Relaxed structures: Cd2Zn3Se5

In Cd2Zn3Se5, every Zn atom was replaced by Mg or Hg. Each began in the structure of Cd2Zn3Se5, and the atoms and the lattice relaxed within its symmetry.

Cd2Zn3Se5 (I-4m2), relaxed in r2SCAN (our DFT code):
{"group": "I-4m2", "cell": {"a": 4.116, "c": 29.559}, "sites": [["Cd", "4e", 0, 0, 0.1945], ["Se", "2c", 0, 0.5, 0.25], ["Se", "4f", 0, 0.5, 0.0463], ["Se", "4f", 0, 0.5, 0.6388], ["Zn", "2a", 0, 0, 0], ["Zn", "4e", 0, 0, 0.4073]]}

Cd2Mg3Se5 (I-4m2), relaxed in r2SCAN (our DFT code):
{"group": "I-4m2", "cell": {"a": 4.263, "c": 30.034}, "sites": [["Cd", "4e", 0, 0, 0.1977], ["Mg", "2a", 0, 0, 0], ["Mg", "4e", 0, 0, 0.4029], ["Se", "2c", 0, 0.5, 0.25], ["Se", "4f", 0, 0.5, 0.0486], ["Se", "4f", 0, 0.5, 0.6452]]}

Cd2Mg3Se5 (I-4m2), relaxed in PBEsol (Quantum ESPRESSO):
{"group": "I-4m2", "cell": {"a": 4.251, "c": 29.849}, "sites": [["Cd", "4e", 0, 0, 0.1981], ["Mg", "2a", 0, 0, 0], ["Mg", "4e", 0, 0, 0.4024], ["Se", "2c", 0, 0.5, 0.25], ["Se", "4f", 0, 0.5, 0.0488], ["Se", "4f", 0, 0.5, 0.646]]}

Cd2Hg3Se5 (I-4m2), relaxed in r2SCAN (our DFT code):
{"group": "I-4m2", "cell": {"a": 4.362, "c": 30.767}, "sites": [["Cd", "4e", 0, 0, 0.2006], ["Hg", "2a", 0, 0, 0], ["Hg", "4e", 0, 0, 0.3992], ["Se", "2c", 0, 0.5, 0.25], ["Se", "4f", 0, 0.5, 0.0504], ["Se", "4f", 0, 0.5, 0.6513]]}

Cd2Hg3Se5 (I-4m2), relaxed in PBEsol (Quantum ESPRESSO):
{"group": "I-4m2", "cell": {"a": 4.332, "c": 30.535}, "sites": [["Cd", "4e", 0, 0, 0.2995], ["Hg", "2b", 0, 0, 0.5], ["Hg", "4e", 0, 0, 0.1007], ["Se", "2d", 0, 0.5, 0.75], ["Se", "4f", 0, 0.5, 0.1512], ["Se", "4f", 0, 0.5, 0.5504]]}
